Computed properties of AgAuB2S4 (I-4)

AgAuB2S4 was built from CuBS2 (I-42d) by replacing 50% of the Cu by Ag in an ordered pattern, then replacing Cu by Au.

HSE06: hybrid DFT (VASP), gave the structure
r2SCAN: meta-GGA DFT (VASP), relaxed for itself
RPA@r2SCAN: random-phase approximation (VASP), at the HSE06 geometry

Computing times, on virtual CPUs of a shared Intel Xeon server
Method | k-points | One run
HSE06 (VASP) | 3×3×3 | not given
r2SCAN (VASP) | 7×7×7 | not given
r2SCAN+D3(BJ) (GPAW) | 7×7×7 | 11 min on 2 CPUs
TM (VASP) | 7×7×7 | not given
HSE12 (VASP) | 3×3×3 | not given
RPA@r2SCAN (VASP) | n/a | not given
One run is the wall time to compute the 8-atom cell from scratch, at fixed geometry with those k-points, plus any analysis of its bands, orbitals and charges, which differs between methods. Semilocal runs correct the energies, forces and stresses of HSE06 (VASP) and HSE12 (VASP) for a coarse k-mesh, and a single run's time leaves them out. The RPA's time for a cell covers about twenty starts of its program, on the primitive cell and several k-meshes, which count as one run.

A machine-learned potential finds that this structure, once disturbed, distorts and gains at least 5 meV per atom. The formation energy's elemental references include the S8 molecule. The RPA's numerical error is about 5 meV per atom in a crystal with a clear gap and 15 in one without, or at times three times that, so it doesn't resolve smaller differences. The HSE06 k-mesh is coarse, which can put its gap about 0.05 eV off.

Method | Band gap (eV) | Formation energy (eV/atom) | Volume per atom (Å³) | Harmonic-mean electron mass (m_e)
HSE06 | 2.68 | −0.218 | 15.97 | 0.360
r2SCAN | 2.03 | −0.241 | 16.05 | 0.313
RPA@r2SCAN | n/a | −0.318 | n/a | n/a

In HSE06 the gap is indirect.

At 0 K, the machine-learned potential PET-MAD-S 1.6 finds a vibration that is very soft or unstable.

The crystal is tetragonal (I-4). Its primitive cell in JSON:
{"lattice_angstrom": [[-2.6987, 2.6987, 4.3868], [2.6987, -2.6987, 4.3868], [2.6987, 2.6987, -4.3868]], "species": ["B", "B", "S", "S", "S", "S", "Ag", "Au"], "fractional": [[0.25, 0.75, 0.5], [0.5, 0.5, 0.0], [0.5376, 0.6272, 0.4134], [0.3728, 0.7861, 0.9104], [0.2139, 0.1242, 0.5866], [0.8758, 0.4624, 0.0896], [0.75, 0.25, 0.5], [0.0, 0.0, 0.0]]}